Relaxed structures: MgGeSi2P4

In MgGeSi2P4, every Mg atom was replaced by Zn or Sn. Each began in the structure of MgGeSi2P4, and the atoms and the lattice relaxed within its symmetry.

ZnGeSi2P4 (I-4), unstable to distortion according to a learned potential, relaxed in PBEsol (GPAW):
{"group": "I-4", "cell": {"a": 5.691, "c": 9.438}, "sites": [["Ge", "2a", 0, 0, 0], ["P", "8g", 0.228, 0.7556, 0.626], ["Si", "2b", 0, 0, 0.5], ["Si", "2d", 0, 0.5, 0.75], ["Zn", "2c", 0, 0.5, 0.25]]}

SnGeSi2P4 (I-4), unstable to distortion according to a learned potential, relaxed in PBEsol (GPAW):
{"group": "I-4", "cell": {"a": 6.319, "c": 7.786}, "sites": [["Ge", "2a", 0, 0, 0], ["P", "8g", 0.2043, 0.7342, 0.6079], ["Si", "2b", 0, 0, 0.5], ["Si", "2d", 0, 0.5, 0.75], ["Sn", "2c", 0, 0.5, 0.25]]}
